Relaxed structures: GeP

In a sheet of GeP, every Ge atom was replaced by Si or Pb. Each began in the structure of GeP, and the atoms and the in-plane lattice relaxed within its symmetry.

A sheet of PbP, relaxed in PBEsol (GPAW):
12
Lattice="4.0198 0 0 -2.0099 12.018 0 0 0 18.5664" pbc="T T F"
P 2.01 2.709 6.347
P 0 6.394 7.26
P 2.01 11.043 7.367
Pb 0 3.809 7.641
Pb 2.01 0.621 7.935
Pb 2.01 6.834 8.908
Pb 2.01 9.707 9.658
Pb 0 3.903 10.631
Pb 2.01 0.715 10.926
P 2.01 5.499 11.199
P 0 10.148 11.306
P 0 1.815 12.219
